Relaxed structures: YRhC2

In YRhC2, a fraction x of the Y atoms was replaced by La. Every composition used one cell of 12 atoms with 3 of these sites, and the atoms and the lattice relaxed.

YRhC2 (C2), relaxed in r2SCAN:
{"group": "C2", "cell": {"a": 4.667, "b": 6.493, "c": 3.521, "beta": 90.01}, "sites": [["C", "4c", 0.144, 0.6881, 0.5001], ["Rh", "2b", 0, 0.3766, 0.5], ["Y", "2a", 0, 0.0007, 0]]}

YRhC2 (started in C2), relaxed in PBEsol (doubtful: it relaxed to a cell whose proportions differ from the given one's by over 8%):
{"group": "Amm2", "cell": {"a": 3.475, "b": 4.658, "c": 6.412}, "sites": [["C", "4e", 0.5, 0.1453, 0.3108], ["Rh", "2b", 0.5, 0, 0.6235], ["Y", "2a", 0, 0, 0.0014]]}

YRhC2 (started in C2), relaxed in HSE06:
{"group": "Amm2", "cell": {"a": 3.501, "b": 4.636, "c": 6.507}, "sites": [["C", "4e", 0.5, 0.1438, 0.3139], ["Rh", "2b", 0.5, 0, 0.6224], ["Y", "2a", 0, 0, 0.9964]]}

YRhC2 (started in C2), relaxed in HSE12+SOC:
{"group": "Amm2", "cell": {"a": 3.496, "b": 4.623, "c": 6.521}, "sites": [["C", "4e", 0.5, 0.1438, 0.3146], ["Rh", "2b", 0.5, 0, 0.6217], ["Y", "2a", 0, 0, 0.9955]]}

LaY2Rh3C6 (C2), relaxed in PBEsol (doubtful: it relaxed to a cell whose proportions differ from the given one's by over 8%):
{"group": "C2", "cell": {"a": 8.573, "b": 6.483, "c": 5.868, "beta": 94.54}, "sites": [["C", "4c", 0.0545, 0.8103, 0.5893], ["C", "4c", 0.1209, 0.3143, 0.7317], ["C", "4c", 0.2119, 0.3125, 0.9313], ["La", "2a", 0, 0.9981, 0], ["Rh", "2b", 0, 0.124, 0.5], ["Rh", "4c", 0.1712, 0.6223, 0.8274], ["Y", "4c", 0.1655, 0.4993, 0.3325]]}

LaY2Rh3C6 (C2), relaxed in HSE06:
{"group": "C2", "cell": {"a": 8.603, "b": 6.582, "c": 5.87, "beta": 95.1}, "sites": [["C", "4c", 0.0545, 0.8139, 0.5875], ["C", "4c", 0.121, 0.317, 0.7334], ["C", "4c", 0.2102, 0.316, 0.9313], ["La", "2a", 0, 0.9942, 0], ["Rh", "2b", 0, 0.1228, 0.5], ["Rh", "4c", 0.1705, 0.6214, 0.8277], ["Y", "4c", 0.1659, 0.493, 0.3335]]}

LaY2Rh3C6 (C2), relaxed in HSE12+SOC:
{"group": "C2", "cell": {"a": 8.589, "b": 6.594, "c": 5.859, "beta": 95.14}, "sites": [["C", "4c", 0.0547, 0.8147, 0.5872], ["C", "4c", 0.1208, 0.3176, 0.7336], ["C", "4c", 0.2097, 0.3169, 0.9316], ["La", "2a", 0, 0.9936, 0], ["Rh", "2b", 0, 0.1221, 0.5], ["Rh", "4c", 0.1704, 0.6208, 0.8278], ["Y", "4c", 0.1659, 0.492, 0.3335]]}

La2YRh3C6 (C2), relaxed in PBEsol (doubtful: it relaxed to a cell whose proportions differ from the given one's by over 8%):
{"group": "C2", "cell": {"a": 8.746, "b": 6.54, "c": 5.935, "beta": 95.9}, "sites": [["C", "4c", 0.0416, 0.4811, 0.6029], ["C", "4c", 0.115, 0.9776, 0.7439], ["C", "4c", 0.2187, 0.9804, 0.9286], ["La", "4c", 0.1694, 0.1653, 0.3372], ["Rh", "2b", 0, 0.7879, 0.5], ["Rh", "4c", 0.161, 0.2891, 0.8399], ["Y", "2a", 0, 0.6645, 0]]}

La2YRh3C6 (C2), relaxed in HSE06:
{"group": "C2", "cell": {"a": 8.779, "b": 6.632, "c": 5.948, "beta": 96.26}, "sites": [["C", "4c", 0.0406, 0.484, 0.6016], ["C", "4c", 0.1168, 0.9809, 0.7445], ["C", "4c", 0.2195, 0.9834, 0.9263], ["La", "4c", 0.169, 0.161, 0.3359], ["Rh", "2b", 0, 0.7874, 0.5], ["Rh", "4c", 0.1618, 0.2881, 0.839], ["Y", "2a", 0, 0.6571, 0]]}

LaRhC2 (Amm2), relaxed in r2SCAN:
{"group": "Amm2", "cell": {"a": 3.827, "b": 4.717, "c": 6.673}, "sites": [["C", "4e", 0.5, 0.142, 0.3139], ["La", "2a", 0, 0, 0.9976], ["Rh", "2b", 0.5, 0, 0.6211]]}

LaRhC2 (Amm2), relaxed in PBEsol (doubtful: it relaxed to a cell whose proportions differ from the given one's by over 8%):
{"group": "Amm2", "cell": {"a": 3.782, "b": 4.693, "c": 6.575}, "sites": [["C", "4e", 0.5, 0.1439, 0.6873], ["La", "2a", 0, 0, 0.0002], ["Rh", "2b", 0.5, 0, 0.3788]]}

LaRhC2 (Amm2), relaxed in HSE06:
{"group": "Amm2", "cell": {"a": 3.797, "b": 4.705, "c": 6.658}, "sites": [["C", "4e", 0.5, 0.1415, 0.3154], ["La", "2a", 0, 0, 0.9952], ["Rh", "2b", 0.5, 0, 0.6204]]}

LaRhC2 (Amm2), relaxed in HSE12+SOC:
{"group": "Amm2", "cell": {"a": 3.791, "b": 4.702, "c": 6.661}, "sites": [["C", "4e", 0.5, 0.1412, 0.3159], ["La", "2a", 0, 0, 0.9947], ["Rh", "2b", 0.5, 0, 0.6199]]}
